Relaxed structures: MnNi3Al2

In MnNi3Al2, one Ni atom in 12 (next to 8 Al) was replaced by Fe, Ga or Pd. All runs used one cell of 24 atoms, in which the atoms and the lattice relaxed.

MnNi3Al2 (P4/mmm), spin-polarized, relaxed in r2SCAN (VASP):
{"group": "P4/mmm", "cell": {"a": 2.885, "c": 8.607}, "sites": [["Al", "2h", 0.5, 0.5, 0.165], ["Mn", "1d", 0.5, 0.5, 0.5], ["Ni", "1a", 0, 0, 0], ["Ni", "2g", 0, 0, 0.3269]]}

Fe substituting for Ni (next to 8 Al) in MnNi3Al2 (P4/mmm), 1 in 12, spin-polarized, relaxed in r2SCAN (VASP):
{"group": "I4/mmm", "cell": {"a": 5.789, "c": 17.142}, "sites": [["Al", "16m", 0.2485, 0.2485, 0.0827], ["Fe", "2a", 0, 0, 0], ["Mn", "8f", 0.25, 0.25, 0.25], ["Ni", "2b", 0, 0, 0.5], ["Ni", "4c", 0, 0.5, 0], ["Ni", "4e", 0, 0, 0.1659], ["Ni", "4e", 0, 0, 0.3371], ["Ni", "8g", 0, 0.5, 0.1639]]}

Fe substituting for Ni (next to 8 Al) in MnNi3Al2 (P4/mmm), 1 in 12, spin-polarized, relaxed in PBEsol (Quantum ESPRESSO):
{"group": "I4/mmm", "cell": {"a": 5.754, "c": 17.015}, "sites": [["Al", "16m", 0.249, 0.249, 0.0837], ["Fe", "2a", 0, 0, 0], ["Mn", "8f", 0.25, 0.25, 0.25], ["Ni", "2b", 0, 0, 0.5], ["Ni", "4c", 0, 0.5, 0], ["Ni", "4e", 0, 0, 0.1667], ["Ni", "4e", 0, 0, 0.3342], ["Ni", "8g", 0, 0.5, 0.1669]]}

Ga substituting for Ni (next to 8 Al) in MnNi3Al2 (P4/mmm), 1 in 12, spin-polarized, relaxed in r2SCAN (VASP):
{"group": "I4/mmm", "cell": {"a": 5.811, "c": 17.393}, "sites": [["Al", "16m", 0.2411, 0.2411, 0.4142], ["Ga", "2a", 0, 0, 0], ["Mn", "8f", 0.25, 0.25, 0.25], ["Ni", "2b", 0, 0, 0.5], ["Ni", "4c", 0, 0.5, 0], ["Ni", "4e", 0, 0, 0.1615], ["Ni", "4e", 0, 0, 0.3323], ["Ni", "8g", 0, 0.5, 0.1636]]}

Ga substituting for Ni (next to 8 Al) in MnNi3Al2 (P4/mmm), 1 in 12, spin-polarized, relaxed in PBEsol (Quantum ESPRESSO):
{"group": "I4/mmm", "cell": {"a": 5.847, "c": 16.896}, "sites": [["Al", "16m", 0.2407, 0.2407, 0.4123], ["Ga", "2a", 0, 0, 0], ["Mn", "8f", 0.25, 0.25, 0.25], ["Ni", "2b", 0, 0, 0.5], ["Ni", "4c", 0, 0.5, 0], ["Ni", "4e", 0, 0, 0.1644], ["Ni", "4e", 0, 0, 0.3285], ["Ni", "8g", 0, 0.5, 0.1667]]}

Pd substituting for Ni (next to 8 Al) in MnNi3Al2 (P4/mmm), 1 in 12, spin-polarized, relaxed in r2SCAN (VASP):
{"group": "I4/mmm", "cell": {"a": 5.817, "c": 17.262}, "sites": [["Al", "16m", 0.2442, 0.2442, 0.4152], ["Mn", "8f", 0.25, 0.25, 0.25], ["Ni", "2b", 0, 0, 0.5], ["Ni", "4c", 0, 0.5, 0], ["Ni", "4e", 0, 0, 0.1641], ["Ni", "4e", 0, 0, 0.3335], ["Ni", "8g", 0, 0.5, 0.164], ["Pd", "2a", 0, 0, 0]]}

Pd substituting for Ni (next to 8 Al) in MnNi3Al2 (P4/mmm), 1 in 12, spin-polarized, relaxed in PBEsol (Quantum ESPRESSO):
{"group": "I4/mmm", "cell": {"a": 5.801, "c": 17.062}, "sites": [["Al", "16m", 0.2443, 0.2443, 0.4137], ["Mn", "8f", 0.25, 0.25, 0.25], ["Ni", "2b", 0, 0, 0.5], ["Ni", "4c", 0, 0.5, 0], ["Ni", "4e", 0, 0, 0.1668], ["Ni", "4e", 0, 0, 0.3305], ["Ni", "8g", 0, 0.5, 0.1669], ["Pd", "2a", 0, 0, 0]]}
